Computed properties of GaAlB2N4 (Pmm2)

The starting structure is that of BN (P6_3/mmc), with 1/4 of the B replaced by Ga and 1/4 of the B replaced by Al in one ordered arrangement.

How was it computed?
The geometry is from PBE+D3(BJ) (Quantum ESPRESSO, 50 Ry cutoff) under symmetry constraints. Single-point runs followed with the hybrid PBE0@PBE (GPAW) and r2SCAN+D3(BJ) (VASP).

Computing times, on virtual CPUs of a shared server
Method | k-points | One run
PBE+D3(BJ) (Quantum ESPRESSO) | 12×7×7 | 84 s on 4 CPUs
r2SCAN+D3(BJ) (VASP) | 12×7×7 | not given
PBE0@PBE (GPAW) | 7×4×4 | not given
One run is the wall time to compute the 8-atom cell from scratch, at fixed geometry with those k-points, plus any analysis of its bands, orbitals and charges, which differs between methods.

A machine-learned potential finds that this structure, once disturbed, distorts and gains at least 499 meV per atom.

What does the calculation predict?
Band gap (eV): PBE+D3(BJ) gives 2.34, PBE0@PBE gives 4.42, r2SCAN+D3(BJ) gives 2.90
Formation energy (eV/atom): PBE+D3(BJ) gives −0.189
Volume per atom (Å³): PBE+D3(BJ) gives 9.81
Harmonic-mean electron mass (m_e): r2SCAN+D3(BJ) gives 0.483

In PBE+D3(BJ) the gap is indirect; the valence edge is mainly N p; the conduction edge is mainly B p.

Where are the atoms?
The crystal is orthorhombic (Pmm2). Its primitive cell in POSCAR format:
GaAlB2N4
1.0
2.9389 0 0
0 5.2543 0
0 0 5.0827
B N Al Ga
2 4 1 1
Direct
0 0 0.8336
0.5 0 0.3342
0.5 0 0.6661
0 0.5 0.8397
0 0 0.1677
0.5 0.5 0.3259
0 0.5 0.1684
0.5 0.5 0.6644

Al has 3 N at 1.67 Å; Ga has 3 N at 1.72 Å; B has 3 N at 1.69 to 1.70 Å.